Hexagonal In2AlB3As6 from first principles

In2AlB3As6 was derived from Ga2AlB3N6 (P-6; itself made from BN by substitution) by replacing Ga by In, then replacing N by As.

How was it computed?
VASP relaxed the cell in rev-vdW-DF2, with PBE PAW potentials (B, Al, As, In_d), a 520 eV cutoff, Gaussian smearing of 0.1 eV.

Computing times, on virtual CPUs of a shared server
Method | k-points | One run
rev-vdW-DF2 (VASP) | 6×6×4 | 3.4 min on 6 CPUs
r2SCAN+rVV10 (VASP) | 6×6×4 | 7.1 min on 2 CPUs
HSE06 (VASP) | 3×3×2 | 4.1 min on 4 CPUs
One run is the wall time to compute the 12-atom cell from scratch, at fixed geometry with those k-points, plus any analysis of its bands, orbitals and charges, which differs between methods.

The cell's proportions changed by 23% as it relaxed. A machine-learned potential finds that this structure, once disturbed, distorts and gains at least 303 meV per atom. The density of states is a broadened average over interpolated bands, and can be 20% or more from the value at the Fermi level itself. The orbitals' densities at the program's own Fermi level add up to more than the rev-vdW-DF2 density of states. Two such values in three are over 10% too low, and some by half.

Where are the atoms?
Hexagonal, P-6 (No. 174), with a = 6.651 Å, c = 7.204 Å
B 1f (2/3, 1/3, 1/2), 1c (1/3, 2/3, 0), 1d (1/3, 2/3, 1/2)
As 3k (0.3905, 0.0003, 1/2), 3j (0.3138, 0.3683, 0)
Al 1a (0, 0, 0)
In 1b (0, 0, 1/2), 1e (2/3, 1/3, 0)

What does the calculation predict?
Method | Formation energy (eV/atom) | Volume per atom (Å³) | Density of states within 0.4 eV of E_F (states/eV per atom)
rev-vdW-DF2 | 0.429 | 23.00 | 0.12

It has no band gap in rev-vdW-DF2.

What is known of its stability?
In rev-vdW-DF2 it is unstable against its elements.